Al3B5N5As3 (P3m1)

Al3B5N5As3 was built from Al3B5N5P3 (P3m1; itself made from BN by substitution) by replacing P by As.

We optimised the atoms and lattice with plane-wave r2SCAN+rVV10 in VASP, keeping the symmetry.

Computing times, on virtual CPUs of a shared Intel Xeon server
Method | k-points | One run
r2SCAN+rVV10 (VASP) | 14×14×1 | 5.8 min on 2 CPUs
SCAN+rVV10 (VASP) | 14×14×1 | 6.2 min on 2 CPUs
One run is the wall time to compute the 16-atom cell from scratch, at fixed geometry with those k-points, plus any analysis of its bands, orbitals and charges, which differs between methods.

A machine-learned potential finds that this structure, once disturbed, distorts and gains at least 144 meV per atom. The density of states is a broadened average over interpolated bands, and can be 20% or more from the value at the Fermi level itself.

The crystal is trigonal (P3m1). Its primitive cell in extended XYZ format, in Å:
16
Lattice="2.8013 0 0 -1.4006 2.426 0 0 0 26.4302" pbc="T T T"
B 0 0 25.745
B 0 0 8.421
B 0 1.617 11.482
B 0 0 18.069
B 0 1.617 21.133
N 0 1.617 25.748
N 0 1.617 8.395
N 1.401 0.809 11.12
N 0 1.617 13.025
N 1.401 0.809 15.328
Al 0 1.617 2.735
Al 0 0 13.906
Al 0 1.617 16.296
As 1.401 0.809 5.045
As 0 1.617 19.13
As 1.401 0.809 22.293

Property | r2SCAN+rVV10
Formation energy (eV/atom) | −0.157
Volume per atom (Å³) | 11.23
Density of states within 0.4 eV of E_F (states/eV per atom) | 0.27

It has no band gap in r2SCAN+rVV10. The hybrid HSE06 in the program VASP has no result, as it failed a test of convergence.